Relaxed structures: Sc2CSe

Films of Sc2CSe with (11-20) faces were cut to different thicknesses. Each has the bulk's composition, and bare surfaces. Indices refer to the conventional cell of the ordered crystal (P3m1). The in-plane lattice was held at the bulk's, and all atoms relaxed.

Sc2CSe (P3m1), relaxed in PBE (Quantum ESPRESSO):
{"group": "P3m1", "cell": {"a": 3.821, "c": 6.771}, "sites": [["C", "1a", 0, 0, 0.8691], ["Sc", "1a", 0, 0, 0.565], ["Sc", "1c", "2/3", "1/3", 0.9517], ["Se", "1c", "2/3", "1/3", 0.3642]]}

The (11-20) surface of Sc2CSe (P3m1), 3.8 Å film, relaxed in PBE (Quantum ESPRESSO):
8
Lattice="6.771 0 0 0 6.6179 0 0 0 14.9108" pbc="T T F"
Se 4.655 4.412 6.347
C 1.27 1.103 7.211
Sc 2.73 2.757 7.455
Sc 6.58 2.757 7.455
Sc 2.73 6.066 7.455
Sc 6.58 6.066 7.455
C 1.27 4.412 7.7
Se 4.655 1.103 8.564

The (11-20) surface of Sc2CSe (P3m1), 5.7 Å film, relaxed in PBE (Quantum ESPRESSO):
12
Lattice="6.771 0 0 0 6.6179 0 0 0 16.8216" pbc="T T F"
Se 4.202 5.596 6.115
Sc 2.977 3.28 6.368
C 1.056 3.533 6.772
Sc 0.179 5.4 6.771
Se 4.228 2.13 8.411
Sc 0.435 2.272 8.411
Sc 2.988 6.32 8.411
C 0.91 6.605 8.411
C 1.056 3.533 10.049
Sc 0.179 5.4 10.05
Sc 2.977 3.28 10.453
Se 4.202 5.596 10.706

The (11-20) surface of Sc2CSe (P3m1), 7.6 Å film, relaxed in PBE (Quantum ESPRESSO):
16
Lattice="6.771 0 0 0 6.6179 0 0 0 18.7324" pbc="T T F"
Se 4.191 5.571 5.946
Sc 2.968 3.288 6.383
Sc 0.066 5.404 6.882
C 1.126 3.635 7.003
Sc 2.961 6.35 8.209
C 0.922 0.063 8.341
Se 4.274 2.099 8.353
Sc 0.42 2.269 8.495
Sc 0.42 5.578 10.237
C 0.922 3.372 10.392
Se 4.274 5.408 10.38
Sc 2.961 3.041 10.523
C 1.126 0.326 11.73
Sc 0.066 2.095 11.851
Sc 2.968 6.596 12.349
Se 4.191 2.262 12.786
